Relaxed structures: W2V2S5Te3

In W2V2S5Te3, a fraction x of the W atoms was replaced by Nb. Every composition used one cell of 12 atoms with 2 of these sites, and the atoms and the lattice relaxed.

W2V2S5Te3 (Pm), relaxed in LDA (GPAW):
{"group": "Pm", "cell": {"a": 5.6, "b": 3.221, "c": 12.897, "beta": 92.33}, "sites": [["S", "1a", 0.3559, 0, 0.6346], ["S", "1a", 0.6372, 0, 0.1473], ["S", "1a", 0.6577, 0, 0.3759], ["S", "1b", 0.1428, 0.5, 0.3696], ["S", "1b", 0.8607, 0.5, 0.8516], ["Te", "1a", 0.3832, 0, 0.8959], ["Te", "1b", 0.1174, 0.5, 0.1151], ["Te", "1b", 0.8456, 0.5, 0.5957], ["V", "1a", 0.692, 0, 0.7464], ["V", "1b", 0.796, 0.5, 0.2617], ["W", "1a", 0.3182, 0, 0.2611], ["W", "1b", 0.1932, 0.5, 0.7452]]}

W2V2S5Te3 (Pm), relaxed in SCAN+rVV10 (VASP):
{"group": "Pm", "cell": {"a": 5.689, "b": 3.262, "c": 13.415, "beta": 92.51}, "sites": [["S", "1a", 0.3615, 0, 0.6407], ["S", "1a", 0.6299, 0, 0.1499], ["S", "1a", 0.6525, 0, 0.372], ["S", "1b", 0.1382, 0.5, 0.364], ["S", "1b", 0.8675, 0.5, 0.8493], ["Te", "1a", 0.3874, 0, 0.8895], ["Te", "1b", 0.113, 0.5, 0.1207], ["Te", "1b", 0.8505, 0.5, 0.6004], ["V", "1a", 0.7028, 0, 0.7472], ["V", "1b", 0.786, 0.5, 0.2604], ["W", "1a", 0.3163, 0, 0.2605], ["W", "1b", 0.1944, 0.5, 0.7455]]}

NbWV2S5Te3 (Pm), spin-polarized, relaxed in rev-vdW-DF2 (VASP):
{"group": "Pm", "cell": {"a": 5.774, "b": 3.288, "c": 13.305, "beta": 93.02}, "sites": [["Nb", "1a", 0.3089, 0, 0.2641], ["S", "1a", 0.3616, 0, 0.6371], ["S", "1a", 0.6294, 0, 0.151], ["S", "1a", 0.6545, 0, 0.376], ["S", "1b", 0.1343, 0.5, 0.3721], ["S", "1b", 0.8718, 0.5, 0.8468], ["Te", "1a", 0.3938, 0, 0.8919], ["Te", "1b", 0.1002, 0.5, 0.1109], ["Te", "1b", 0.8509, 0.5, 0.5974], ["V", "1a", 0.7004, 0, 0.7452], ["V", "1b", 0.7939, 0.5, 0.2633], ["W", "1b", 0.2005, 0.5, 0.7443]]}

NbWV2S5Te3 (Pm), spin-polarized, relaxed in LDA (GPAW) (doubtful):
{"group": "Pm", "cell": {"a": 5.681, "b": 3.205, "c": 12.958, "beta": 92.26}, "sites": [["Nb", "1a", 0.315, 0, 0.2649], ["S", "1a", 0.3631, 0, 0.6344], ["S", "1a", 0.6346, 0, 0.1492], ["S", "1a", 0.6555, 0, 0.379], ["S", "1b", 0.1307, 0.5, 0.3731], ["S", "1b", 0.8669, 0.5, 0.8489], ["Te", "1a", 0.3898, 0, 0.8937], ["Te", "1b", 0.1036, 0.5, 0.1091], ["Te", "1b", 0.8536, 0.5, 0.5953], ["V", "1a", 0.6975, 0, 0.7451], ["V", "1b", 0.7911, 0.5, 0.2632], ["W", "1b", 0.1985, 0.5, 0.7441]]}

NbWV2S5Te3 (Pm), spin-polarized, relaxed in SCAN+rVV10 (VASP):
{"group": "Pm", "cell": {"a": 5.791, "b": 3.284, "c": 13.611, "beta": 92.93}, "sites": [["Nb", "1a", 0.3086, 0, 0.2635], ["S", "1a", 0.3629, 0, 0.6422], ["S", "1a", 0.6264, 0, 0.1521], ["S", "1a", 0.6512, 0, 0.3725], ["S", "1b", 0.1325, 0.5, 0.3691], ["S", "1b", 0.8745, 0.5, 0.847], ["Te", "1a", 0.3896, 0, 0.8851], ["Te", "1b", 0.1023, 0.5, 0.1161], ["Te", "1b", 0.8533, 0.5, 0.601], ["V", "1a", 0.7092, 0, 0.7451], ["V", "1b", 0.7925, 0.5, 0.2617], ["W", "1b", 0.1968, 0.5, 0.7446]]}

Nb2V2S5Te3 (Pm), spin-polarized, relaxed in rev-vdW-DF2 (VASP):
{"group": "Pm", "cell": {"a": 5.826, "b": 3.319, "c": 13.322, "beta": 93.35}, "sites": [["Nb", "1a", 0.3077, 0, 0.2659], ["Nb", "1b", 0.2116, 0.5, 0.7425], ["S", "1a", 0.3641, 0, 0.6313], ["S", "1a", 0.6266, 0, 0.1534], ["S", "1a", 0.6543, 0, 0.3769], ["S", "1b", 0.1331, 0.5, 0.3722], ["S", "1b", 0.8719, 0.5, 0.842], ["Te", "1a", 0.4035, 0, 0.8968], ["Te", "1b", 0.0977, 0.5, 0.1141], ["Te", "1b", 0.8474, 0.5, 0.597], ["V", "1a", 0.6903, 0, 0.7432], ["V", "1b", 0.7917, 0.5, 0.2649]]}
